Relaxed structures: Bi2Se3

Biaxial strain was applied to Bi2Se3 in the (100) plane. Positive strain is tensile. The atoms and the rest of the lattice relaxed, so that the only stress is the imposed one.

Bi2Se3 (P21/m), relaxed in r2SCAN+SOC (our DFT code):
{"group": "P2_1/m", "cell": {"a": 7.395, "b": 4.163, "c": 10.399, "beta": 90.79}, "sites": [["Bi", "2e", 0.092, 0.25, 0.8533], ["Bi", "2e", 0.2501, 0.75, 0.5194], ["Se", "2e", 0.0699, 0.25, 0.3344], ["Se", "2e", 0.2404, 0.75, 0.0113], ["Se", "2e", 0.4161, 0.25, 0.6675]]}

Bi2Se3 (P21/m), relaxed in SCAN+rVV10 (VASP):
{"group": "P2_1/m", "cell": {"a": 7.169, "b": 4.134, "c": 10.265, "beta": 91.62}, "sites": [["Bi", "2e", 0.0942, 0.25, 0.854], ["Bi", "2e", 0.2536, 0.75, 0.5194], ["Se", "2e", 0.0779, 0.25, 0.3335], ["Se", "2e", 0.2504, 0.75, 0.0138], ["Se", "2e", 0.4265, 0.25, 0.6732]]}

Bi2Se3 (P21/m), relaxed in r2SCANh+SOC (our DFT code):
{"group": "P2_1/m", "cell": {"a": 7.431, "b": 4.153, "c": 10.385, "beta": 90.8}, "sites": [["Bi", "2e", 0.0921, 0.25, 0.8541], ["Bi", "2e", 0.2492, 0.75, 0.5217], ["Se", "2e", 0.0662, 0.25, 0.3345], ["Se", "2e", 0.2379, 0.75, 0.0122], ["Se", "2e", 0.4137, 0.25, 0.6671]]}

Bi2Se3 (P21/m), relaxed in BLYP (SIESTA):
{"group": "P2_1/m", "cell": {"a": 7.944, "b": 4.318, "c": 10.879, "beta": 92.18}, "sites": [["Bi", "2e", 0.0851, 0.75, 0.1517], ["Bi", "2e", 0.2463, 0.25, 0.4925], ["Se", "2e", 0.0595, 0.75, 0.6618], ["Se", "2e", 0.2265, 0.25, 0.004], ["Se", "2e", 0.3928, 0.75, 0.3489]]}

Bi2Se3 (P21/m), -1.5% biaxial strain in the (100) plane, relaxed in r2SCAN (our DFT code):
{"group": "P2_1/m", "cell": {"a": 7.494, "b": 4.1, "c": 10.226, "beta": 90.81}, "sites": [["Bi", "2e", 0.0975, 0.25, 0.8545], ["Bi", "2e", 0.2522, 0.75, 0.5128], ["Se", "2e", 0.0628, 0.25, 0.3351], ["Se", "2e", 0.2374, 0.75, 0.0187], ["Se", "2e", 0.4158, 0.25, 0.6667]]}

Bi2Se3 (P21/m), -1.5% biaxial strain in the (100) plane, relaxed in PBEsol (our DFT code):
{"group": "P2_1/m", "cell": {"a": 7.325, "b": 4.058, "c": 10.064, "beta": 91.5}, "sites": [["Bi", "2e", 0.1018, 0.25, 0.8551], ["Bi", "2e", 0.2537, 0.75, 0.513], ["Se", "2e", 0.0685, 0.25, 0.333], ["Se", "2e", 0.2439, 0.75, 0.0242], ["Se", "2e", 0.4248, 0.25, 0.672]]}

Bi2Se3 (P21/m), -1.5% biaxial strain in the (100) plane, relaxed in r2SCAN+SOC (our DFT code):
{"group": "P2_1/m", "cell": {"a": 7.509, "b": 4.101, "c": 10.243, "beta": 91.22}, "sites": [["Bi", "2e", 0.0993, 0.25, 0.8556], ["Bi", "2e", 0.2513, 0.75, 0.5181], ["Se", "2e", 0.0624, 0.25, 0.3346], ["Se", "2e", 0.2382, 0.75, 0.0217], ["Se", "2e", 0.4179, 0.25, 0.6702]]}

Bi2Se3 (P21/m), -1.5% biaxial strain in the (100) plane, relaxed in HSE06 (our DFT code):
{"group": "P2_1/m", "cell": {"a": 7.654, "b": 4.086, "c": 10.233, "beta": 90.1}, "sites": [["Bi", "2e", 0.0957, 0.25, 0.8541], ["Bi", "2e", 0.2499, 0.75, 0.5118], ["Se", "2e", 0.0542, 0.25, 0.3361], ["Se", "2e", 0.2297, 0.75, 0.0182], ["Se", "2e", 0.4068, 0.25, 0.6614]]}

Bi2Se3 (P21/m), -1.5% biaxial strain in the (100) plane, relaxed in r2SCANh+SOC (our DFT code):
{"group": "P2_1/m", "cell": {"a": 7.565, "b": 4.09, "c": 10.228, "beta": 91.33}, "sites": [["Bi", "2e", 0.0993, 0.25, 0.8566], ["Bi", "2e", 0.2505, 0.75, 0.5203], ["Se", "2e", 0.0575, 0.25, 0.3348], ["Se", "2e", 0.2348, 0.75, 0.0237], ["Se", "2e", 0.4151, 0.25, 0.6697]]}

Bi2Se3 (P21/m), -1.5% biaxial strain in the (100) plane, relaxed in BLYP (SIESTA):
{"group": "P2_1/m", "cell": {"a": 8.033, "b": 4.253, "c": 10.713, "beta": 91.13}, "sites": [["Bi", "2e", 0.0924, 0.75, 0.149], ["Bi", "2e", 0.2482, 0.25, 0.493], ["Se", "2e", 0.0516, 0.75, 0.6622], ["Se", "2e", 0.2249, 0.25, 0.9905], ["Se", "2e", 0.3977, 0.75, 0.3459]]}

Bi2Se3 (P21/m), -3% biaxial strain in the (100) plane, relaxed in r2SCAN (our DFT code):
{"group": "P2_1/m", "cell": {"a": 7.634, "b": 4.037, "c": 10.07, "beta": 91.16}, "sites": [["Bi", "2e", 0.104, 0.25, 0.8567], ["Bi", "2e", 0.2532, 0.75, 0.5109], ["Se", "2e", 0.0539, 0.25, 0.336], ["Se", "2e", 0.234, 0.75, 0.0291], ["Se", "2e", 0.416, 0.25, 0.669]]}

Bi2Se3 (P21/m), -3% biaxial strain in the (100) plane, relaxed in PBEsol (our DFT code):
{"group": "P2_1/m", "cell": {"a": 7.458, "b": 3.997, "c": 9.911, "beta": 91.83}, "sites": [["Bi", "2e", 0.1091, 0.25, 0.8577], ["Bi", "2e", 0.2549, 0.75, 0.511], ["Se", "2e", 0.0597, 0.25, 0.3336], ["Se", "2e", 0.24, 0.75, 0.0353], ["Se", "2e", 0.4255, 0.25, 0.6745]]}

Bi2Se3 (P21/m), -3% biaxial strain in the (100) plane, relaxed in r2SCAN+SOC (our DFT code):
{"group": "P2_1/m", "cell": {"a": 7.665, "b": 4.038, "c": 10.087, "beta": 91.55}, "sites": [["Bi", "2e", 0.1062, 0.25, 0.858], ["Bi", "2e", 0.2521, 0.75, 0.5159], ["Se", "2e", 0.0529, 0.25, 0.3353], ["Se", "2e", 0.234, 0.75, 0.0326], ["Se", "2e", 0.4173, 0.25, 0.6723]]}

Bi2Se3 (P21/m), -3% biaxial strain in the (100) plane, relaxed in HSE06 (our DFT code):
{"group": "P2_1/m", "cell": {"a": 7.821, "b": 4.023, "c": 10.076, "beta": 90.85}, "sites": [["Bi", "2e", 0.1025, 0.25, 0.8569], ["Bi", "2e", 0.2514, 0.75, 0.5098], ["Se", "2e", 0.0429, 0.25, 0.3372], ["Se", "2e", 0.2243, 0.75, 0.0319], ["Se", "2e", 0.4075, 0.25, 0.6633]]}

Bi2Se3 (P21/m), -3% biaxial strain in the (100) plane, relaxed in r2SCANh+SOC (our DFT code):
{"group": "P2_1/m", "cell": {"a": 7.762, "b": 4.028, "c": 10.072, "beta": 91.79}, "sites": [["Bi", "2e", 0.1058, 0.25, 0.8593], ["Bi", "2e", 0.2515, 0.75, 0.5177], ["Se", "2e", 0.0457, 0.25, 0.3359], ["Se", "2e", 0.2284, 0.75, 0.0363], ["Se", "2e", 0.4137, 0.25, 0.6711]]}

Bi2Se3 (P21/m), -3% biaxial strain in the (100) plane, relaxed in BLYP (SIESTA):
{"group": "P2_1/m", "cell": {"a": 8.13, "b": 4.189, "c": 10.547, "beta": 90.16}, "sites": [["Bi", "2e", 0.0994, 0.75, 0.1462], ["Bi", "2e", 0.25, 0.25, 0.4938], ["Se", "2e", 0.0438, 0.75, 0.662], ["Se", "2e", 0.2225, 0.25, 0.9774], ["Se", "2e", 0.4016, 0.75, 0.3426]]}

Bi2Se3 (P21/m), -4.5% biaxial strain in the (100) plane, relaxed in r2SCAN (our DFT code):
{"group": "P2_1/m", "cell": {"a": 7.837, "b": 3.975, "c": 9.915, "beta": 91.64}, "sites": [["Bi", "2e", 0.1105, 0.25, 0.8595], ["Bi", "2e", 0.2538, 0.75, 0.5075], ["Se", "2e", 0.0409, 0.25, 0.3376], ["Se", "2e", 0.2274, 0.75, 0.0419], ["Se", "2e", 0.4136, 0.25, 0.6698]]}

Bi2Se3 (P21/m), -4.5% biaxial strain in the (100) plane, relaxed in PBEsol (our DFT code):
{"group": "P2_1/m", "cell": {"a": 7.642, "b": 3.935, "c": 9.758, "beta": 92.19}, "sites": [["Bi", "2e", 0.1158, 0.25, 0.8606], ["Bi", "2e", 0.2559, 0.75, 0.5074], ["Se", "2e", 0.0479, 0.25, 0.3354], ["Se", "2e", 0.2332, 0.75, 0.0476], ["Se", "2e", 0.4235, 0.25, 0.6759]]}

Bi2Se3 (P21/m), -4.5% biaxial strain in the (100) plane, relaxed in r2SCAN+SOC (our DFT code):
{"group": "P2_1/m", "cell": {"a": 7.911, "b": 3.976, "c": 9.931, "beta": 92.13}, "sites": [["Bi", "2e", 0.1123, 0.25, 0.8612], ["Bi", "2e", 0.2531, 0.75, 0.5124], ["Se", "2e", 0.0381, 0.25, 0.3372], ["Se", "2e", 0.225, 0.75, 0.047], ["Se", "2e", 0.4141, 0.25, 0.6727]]}

Bi2Se3 (P21/m), -4.5% biaxial strain in the (100) plane, relaxed in SCAN+rVV10 (VASP):
{"group": "P2_1/m", "cell": {"a": 7.553, "b": 3.948, "c": 9.805, "beta": 91.62}, "sites": [["Bi", "2e", 0.1137, 0.25, 0.8598], ["Bi", "2e", 0.2547, 0.75, 0.5121], ["Se", "2e", 0.0574, 0.25, 0.3342], ["Se", "2e", 0.242, 0.75, 0.0392], ["Se", "2e", 0.4259, 0.25, 0.6788]]}

Bi2Se3 (P21/m), -4.5% biaxial strain in the (100) plane, relaxed in HSE06 (our DFT code):
{"group": "P2_1/m", "cell": {"a": 8.076, "b": 3.961, "c": 9.92, "beta": 91.83}, "sites": [["Bi", "2e", 0.109, 0.25, 0.8602], ["Bi", "2e", 0.253, 0.75, 0.506], ["Se", "2e", 0.0268, 0.25, 0.3395], ["Se", "2e", 0.2139, 0.75, 0.0488], ["Se", "2e", 0.406, 0.25, 0.663]]}

Bi2Se3 (P21/m), -4.5% biaxial strain in the (100) plane, relaxed in r2SCANh+SOC (our DFT code):
{"group": "P2_1/m", "cell": {"a": 8.225, "b": 3.965, "c": 9.922, "beta": 94.08}, "sites": [["Bi", "2e", 0.1129, 0.25, 0.8649], ["Bi", "2e", 0.2558, 0.75, 0.5113], ["Se", "2e", 0.0144, 0.25, 0.339], ["Se", "2e", 0.2048, 0.75, 0.0655], ["Se", "2e", 0.412, 0.25, 0.6662]]}

Bi2Se3 (P21/m), -4.5% biaxial strain in the (100) plane, relaxed in BLYP (SIESTA):
{"group": "P2_1/m", "cell": {"a": 8.246, "b": 4.124, "c": 10.381, "beta": 90.96}, "sites": [["Bi", "2e", 0.1058, 0.25, 0.857], ["Bi", "2e", 0.2521, 0.75, 0.5053], ["Se", "2e", 0.0348, 0.25, 0.3391], ["Se", "2e", 0.2186, 0.75, 0.0366], ["Se", "2e", 0.405, 0.25, 0.6609]]}

Bi2Se3 (P21/m), -4.5% biaxial strain in the (100) plane, other dimensions held, relaxed in r2SCAN (our DFT code):
{"group": "P2_1/m", "cell": {"a": 7.389, "b": 3.975, "c": 9.915, "beta": 90.29}, "sites": [["Bi", "2e", 0.1067, 0.25, 0.8568], ["Bi", "2e", 0.2534, 0.75, 0.5126], ["Se", "2e", 0.0697, 0.25, 0.3324], ["Se", "2e", 0.2482, 0.75, 0.0255], ["Se", "2e", 0.4251, 0.25, 0.6756]]}

Bi2Se3 (P21/m), -4.5% biaxial strain in the (100) plane, other dimensions held, relaxed in PBEsol (our DFT code):
{"group": "P2_1/m", "cell": {"a": 7.224, "b": 3.935, "c": 9.758, "beta": 90.98}, "sites": [["Bi", "2e", 0.1105, 0.25, 0.858], ["Bi", "2e", 0.2542, 0.75, 0.5156], ["Se", "2e", 0.0765, 0.25, 0.3294], ["Se", "2e", 0.255, 0.75, 0.0319], ["Se", "2e", 0.4357, 0.25, 0.6819]]}

Bi2Se3 (P21/m), -4.5% biaxial strain in the (100) plane, other dimensions held, relaxed in r2SCAN+SOC (our DFT code):
{"group": "P2_1/m", "cell": {"a": 7.394, "b": 3.976, "c": 9.931, "beta": 90.79}, "sites": [["Bi", "2e", 0.1113, 0.25, 0.8585], ["Bi", "2e", 0.2522, 0.75, 0.5164], ["Se", "2e", 0.0688, 0.25, 0.332], ["Se", "2e", 0.2497, 0.75, 0.0293], ["Se", "2e", 0.4276, 0.25, 0.6787]]}

Bi2Se3 (P21/m), -4.5% biaxial strain in the (100) plane, other dimensions held, relaxed in HSE06 (our DFT code):
{"group": "P2_1/m", "cell": {"a": 7.546, "b": 3.961, "c": 9.923, "beta": 90.9}, "sites": [["Bi", "2e", 0.1037, 0.75, 0.1442], ["Bi", "2e", 0.2509, 0.25, 0.4899], ["Se", "2e", 0.0628, 0.75, 0.6666], ["Se", "2e", 0.2412, 0.25, 0.9776], ["Se", "2e", 0.4145, 0.75, 0.3306]]}

Bi2Se3 (P21/m), -4.5% biaxial strain in the (100) plane, other dimensions held, relaxed in r2SCANh+SOC (our DFT code):
{"group": "P2_1/m", "cell": {"a": 7.429, "b": 3.965, "c": 9.916, "beta": 90.87}, "sites": [["Bi", "2e", 0.1122, 0.25, 0.8595], ["Bi", "2e", 0.2515, 0.75, 0.5177], ["Se", "2e", 0.0647, 0.25, 0.3328], ["Se", "2e", 0.2474, 0.75, 0.0307], ["Se", "2e", 0.4249, 0.25, 0.6783]]}

Bi2Se3 (P21/m), -4.5% biaxial strain in the (100) plane, other dimensions held, relaxed in BLYP (SIESTA):
{"group": "P2_1/m", "cell": {"a": 7.948, "b": 4.124, "c": 10.391, "beta": 92.25}, "sites": [["Bi", "2e", 0.1004, 0.75, 0.1472], ["Bi", "2e", 0.2487, 0.25, 0.4964], ["Se", "2e", 0.0578, 0.75, 0.6655], ["Se", "2e", 0.2346, 0.25, 0.9853], ["Se", "2e", 0.4029, 0.75, 0.3405]]}
